Relaxed structures: BSiPN4

In BSiPN4, every P atom was replaced by As or Sb. Each began in the structure of BSiPN4, and the atoms and the lattice relaxed within its symmetry.

BSiPN4 (R3), relaxed in MS0 (VASP):
{"group": "R3", "cell": {"a": 4.575, "c": 13.524}, "sites": [["B", "3a", 0, 0, 0.3872], ["N", "3a", 0, 0, 0.88], ["N", "9b", 0.0119, 0.3213, 0.3848], ["P", "3a", 0, 0, 0.7676], ["Si", "3a", 0, 0, 0.9999]]}

BSiAsN4 (R3), relaxed in MS0 (VASP):
{"group": "R3", "cell": {"a": 4.706, "c": 14.175}, "sites": [["As", "3a", 0, 0, 0.7689], ["B", "3a", 0, 0, 0.3839], ["N", "3a", 0, 0, 0.8862], ["N", "9b", 0.0315, 0.3558, 0.0499], ["Si", "3a", 0, 0, 0.0004]]}

BSiSbN4 (R3), relaxed in MS0 (VASP):
{"group": "R3", "cell": {"a": 4.854, "c": 15.061}, "sites": [["B", "3a", 0, 0, 0.6207], ["N", "3a", 0, 0, 0.1066], ["N", "9b", 0.0205, 0.3868, 0.285], ["Sb", "3a", 0, 0, 0.2295], ["Si", "3a", 0, 0, 0.9989]]}

BSiAsN4 (R3), held on the lattice of BSiPN4, relaxed in MS0 (VASP):
{"group": "R3", "cell": {"a": 4.575, "c": 13.524}, "sites": [["As", "3a", 0, 0, 0.7668], ["B", "3a", 0, 0, 0.3837], ["N", "3a", 0, 0, 0.8863], ["N", "9b", 0.0319, 0.3556, 0.0501], ["Si", "3a", 0, 0, 0.002]]}
